Tetragonal VTaNb2C4 from first principles

This crystal was modelled from HfTaNb2C4 (I-4m2; itself made from TaC by substitution) by replacing Hf by V.

Method
Structure relaxed by PBEsol in a DFT program. Relaxed separately: the machine-learned potential PET-OMAD-S and r2SCAN.

Computing times, on virtual CPUs of a shared Intel Xeon (Granite Rapids) server
Method | k-points | One run
PBEsol | 11×11×11 | 1.9 min on 1 CPU
r2SCAN | 11×11×11 | 2.6 min on 1 CPU
PET-OMAD-S | n/a | under 1 s on 1 CPU
One run is the wall time to compute the 8-atom cell from scratch, at fixed geometry with those k-points, plus any analysis of its bands, orbitals and charges, which differs between methods.

The density of states is a broadened average over interpolated bands, and can be 20% or more from the value at the Fermi level itself. The formation energy's elemental references include diamond-cubic C.

Structure
The crystal is tetragonal, I-4m2 (No. 119), with a = 4.386 Å, c = 8.749 Å. Its sites are C 4e (0, 0, 0.249), 4f (0, 1/2, 0.005); Nb 2b (0, 0, 1/2), 2d (1/2, 0, 1/4); V 2c (0, 1/2, 1/4); Ta 2a (0, 0, 0).

Properties
Property | Method and value
Formation energy (eV/atom) | PBEsol gives −0.580, PET-OMAD-S gives −0.577, r2SCAN gives −0.642
Volume per atom (Å³) | PBEsol gives 10.52, PET-OMAD-S gives 10.51, r2SCAN gives 10.72
Bulk modulus (GPa) | PBEsol gives 324, PET-OMAD-S gives 288, r2SCAN gives 316
Density of states at E_F (states/eV per atom) | PBEsol gives 0.43, r2SCAN gives 0.43
Shear modulus (GPa) | PBEsol gives 215, PET-OMAD-S gives 150, r2SCAN gives 216
Debye temperature from elasticity (K) | PBEsol gives 728, PET-OMAD-S gives 612, r2SCAN gives 731
Highest phonon at Γ (cm⁻¹) | PBEsol gives 684, PET-OMAD-S gives 683, r2SCAN gives 673

It has no band gap in PBEsol, and the states at the Fermi level are mainly V d and Nb d.

Stability
At 0 K, PBEsol finds an imaginary vibration in a supercell of 216 atoms, which may only come from too few k-points, though r2SCAN finds no imaginary vibration at the zone centre.